Relaxed structures: Pt4Ni8Al11Ga

A second Ga atom was put on Al sites at different distances from the first, in Ga-doped PtNi2Al3. All runs used one cell of 24 atoms, in which the atoms and the lattice relaxed.

Pt4Ni8Al11Ga (I4/mmm), relaxed in r2SCAN:
{"group": "I4/mmm", "cell": {"a": 5.81, "c": 17.98}, "sites": [["Al", "2a", 0, 0, 0], ["Al", "4c", 0, 0.5, 0], ["Al", "4e", 0, 0, 0.1568], ["Al", "4e", 0, 0, 0.3425], ["Al", "8g", 0, 0.5, 0.1571], ["Ga", "2b", 0, 0, 0.5], ["Ni", "16m", 0.2497, 0.2497, 0.0792], ["Pt", "8f", 0.25, 0.25, 0.25]]}

Pt4Ni8Al11Ga (I4/mmm), relaxed in PBEsol:
{"group": "I4/mmm", "cell": {"a": 5.802, "c": 17.97}, "sites": [["Al", "2a", 0, 0, 0], ["Al", "4c", 0, 0.5, 0], ["Al", "4e", 0, 0, 0.1569], ["Al", "4e", 0, 0, 0.3425], ["Al", "8g", 0, 0.5, 0.1571], ["Ga", "2b", 0, 0, 0.5], ["Ni", "16m", 0.2498, 0.2498, 0.0791], ["Pt", "8f", 0.25, 0.25, 0.25]]}

Pt2Ni4Al5Ga (I4mm), close pair, relaxed in r2SCAN:
{"group": "I4mm", "cell": {"a": 5.806, "c": 18.033}, "sites": [["Al", "2a", 0, 0, 0.1562], ["Al", "2a", 0, 0, 0.6583], ["Al", "2a", 0, 0, 0.8428], ["Al", "2a", 0, 0, 0.9999], ["Al", "4b", 0, 0.5, 0.1567], ["Al", "4b", 0, 0.5, 0.3425], ["Al", "4b", 0, 0.5, 0.5], ["Ga", "2a", 0, 0, 0.3455], ["Ga", "2a", 0, 0, 0.5015], ["Ni", "8c", 0.2488, 0.2488, 0.9211], ["Ni", "8c", 0.2497, 0.2497, 0.079], ["Pt", "8c", 0.2499, 0.2499, 0.7492]]}

Pt2Ni4Al5Ga (I4mm), close pair, relaxed in PBEsol:
{"group": "I4mm", "cell": {"a": 5.798, "c": 18.018}, "sites": [["Al", "2a", 0, 0, 0.1563], ["Al", "2a", 0, 0, 0.6582], ["Al", "2a", 0, 0, 0.8428], ["Al", "2a", 0, 0, 0.9999], ["Al", "4b", 0, 0.5, 0.1568], ["Al", "4b", 0, 0.5, 0.3425], ["Al", "4b", 0, 0.5, 0.5], ["Ga", "2a", 0, 0, 0.3453], ["Ga", "2a", 0, 0, 0.5014], ["Ni", "8c", 0.2489, 0.2489, 0.9212], ["Ni", "8c", 0.2497, 0.2497, 0.0789], ["Pt", "8c", 0.25, 0.25, 0.7493]]}

Pt2Ni4Al5Ga (Imm2), middle pair, relaxed in r2SCAN:
{"group": "Imm2", "cell": {"a": 5.803, "b": 5.815, "c": 18.015}, "sites": [["Al", "2a", 0, 0, 0.0009], ["Al", "2a", 0, 0, 0.1579], ["Al", "2a", 0, 0, 0.3423], ["Al", "2a", 0, 0, 0.5], ["Al", "2a", 0, 0, 0.6565], ["Al", "2b", 0, 0.5, 0], ["Al", "2b", 0, 0.5, 0.1565], ["Al", "2b", 0, 0.5, 0.342], ["Al", "2b", 0, 0.5, 0.6572], ["Al", "2b", 0, 0.5, 0.8427], ["Ga", "2a", 0, 0, 0.8464], ["Ga", "2b", 0, 0.5, 0.5], ["Ni", "8e", 0.2487, 0.2479, 0.4211], ["Ni", "8e", 0.2495, 0.2499, 0.079], ["Pt", "8e", 0.2499, 0.2499, 0.7492]]}

Pt2Ni4Al5Ga (Imm2), middle pair, relaxed in PBEsol:
{"group": "Imm2", "cell": {"a": 5.801, "b": 5.811, "c": 17.969}, "sites": [["Al", "2a", 0, 0, 0.0001], ["Al", "2a", 0, 0, 0.1566], ["Al", "2a", 0, 0, 0.5008], ["Al", "2a", 0, 0, 0.6579], ["Al", "2a", 0, 0, 0.8422], ["Al", "2b", 0, 0.5, 0.1572], ["Al", "2b", 0, 0.5, 0.3427], ["Al", "2b", 0, 0.5, 0.5], ["Al", "2b", 0, 0.5, 0.6566], ["Al", "2b", 0, 0.5, 0.842], ["Ga", "2a", 0, 0, 0.3462], ["Ga", "2b", 0, 0.5, 0], ["Ni", "8e", 0.2486, 0.248, 0.9211], ["Ni", "8e", 0.2495, 0.2499, 0.579], ["Pt", "8e", 0.2499, 0.2499, 0.2493]]}

Pt2Ni4Al5Ga (I4mm), far pair, relaxed in r2SCAN:
{"group": "I4mm", "cell": {"a": 5.809, "c": 18.014}, "sites": [["Al", "2a", 0, 0, 0.0009], ["Al", "2a", 0, 0, 0.1576], ["Al", "2a", 0, 0, 0.3418], ["Al", "2a", 0, 0, 0.6569], ["Al", "4b", 0, 0.5, 0], ["Al", "4b", 0, 0.5, 0.1568], ["Al", "4b", 0, 0.5, 0.3424], ["Ga", "2a", 0, 0, 0.5001], ["Ga", "2a", 0, 0, 0.8466], ["Ni", "8c", 0.2486, 0.2486, 0.4211], ["Ni", "8c", 0.2494, 0.2494, 0.079], ["Pt", "8c", 0.2499, 0.2499, 0.7492]]}

Pt2Ni4Al5Ga (I4mm), far pair, relaxed in PBEsol:
{"group": "I4mm", "cell": {"a": 5.8, "c": 18.006}, "sites": [["Al", "2a", 0, 0, 0.0009], ["Al", "2a", 0, 0, 0.1576], ["Al", "2a", 0, 0, 0.3418], ["Al", "2a", 0, 0, 0.6569], ["Al", "4b", 0, 0.5, 0], ["Al", "4b", 0, 0.5, 0.1568], ["Al", "4b", 0, 0.5, 0.3424], ["Ga", "2a", 0, 0, 0.5001], ["Ga", "2a", 0, 0, 0.8464], ["Ni", "8c", 0.2485, 0.2485, 0.4212], ["Ni", "8c", 0.2495, 0.2495, 0.079], ["Pt", "8c", 0.2499, 0.2499, 0.7493]]}
